Computed properties of Sc4PtNi2Ga (R-3m)

This crystal was derived from Sc4PtCu2Ga (R-3m) by replacing Cu by Ni.

Method
Structure relaxed by r2SCAN in our DFT code. Relaxed separately: the hybrid HSE06 (our DFT code) and PBEsol (our DFT code).

Computing times, on virtual CPUs of a shared AMD EPYC server
Method | k-points | One run
r2SCAN (our DFT code) | 9×9×9 | 93 s on 1 CPU
PBEsol (our DFT code) | 9×9×9 | 45 s on 1 CPU
r2SCAN+rVV10 (our DFT code) | 9×9×9 | 68 s on 1 CPU
TM (VASP) | 9×9×9 | not given
HSE06 (our DFT code) | 7×7×7 | 72 s on 8 CPUs
HSE12s (our DFT code) | 7×7×7 | 73 s on 8 CPUs
PBEsol+DMFT (w2dynamics) | 8×8×8 | not given
One run is the wall time to compute the 8-atom cell from scratch, at fixed geometry with those k-points, plus any analysis of its bands, orbitals and charges, which differs between methods. DMFT's k-points and times are for primitive cells, which can have fewer atoms, and one run covers its bands and all the iterations of its loop.

The properties listed below are for a state with no moment on Ni. HSE06 tends to make a metal's bands too wide and its moments too large, so a GGA is often nearer to measurement. The density of states is a broadened average over interpolated bands, and can be 20% or more from the value at the Fermi level itself.

Structure
The crystal is trigonal (R-3m). Its primitive cell in JSON:
{"lattice_angstrom": [[2.2835, 3.9551, 0.0], [-2.2835, 3.9551, 0.0], [0.0, -2.6367, 7.5132]], "species": ["Sc", "Sc", "Sc", "Sc", "Ni", "Ni", "Ga", "Pt"], "fractional": [[0.1229, 0.1229, 0.3686], [0.8771, 0.8771, 0.6314], [0.3738, 0.3738, 0.1214], [0.6262, 0.6262, 0.8786], [0.2442, 0.2442, 0.7325], [0.7558, 0.7558, 0.2675], [0.5, 0.5, 0.5], [0.0, 0.0, 0.0]]}

Properties
Property | r2SCAN | HSE06 | PBEsol
Formation energy (eV/atom) | −0.755 | −0.785 | −0.724
Volume per atom (Å³) | 16.96 | 17.09 | 16.57
Bulk modulus (GPa) | 116 | n/a | 118
Density of states at E_F (states/eV per atom) | 0.60 | 0.49 | 0.65
Shear modulus (GPa) | 47 | n/a | 45
Debye temperature from elasticity (K) | 338 | n/a | 332

It has no band gap in r2SCAN, and the states at the Fermi level are mainly Sc d and Ni d. It has none in HSE06 or HSE12s either. Dynamical mean-field theory (PBEsol+DMFT in w2dynamics; U = 8.5 eV and J = 0.93 eV on Ni d) describes the paramagnet at 600 K. Such results depend on U and J. The paramagnet is a Fermi liquid. It has a mass enhancement of 1.2 and no large unscreened d moment.

Stability
At 0 K, PBEsol finds no imaginary vibration at the zone centre, though the machine-learned potential PET-OMat-S finds a vibration that is very soft or unstable.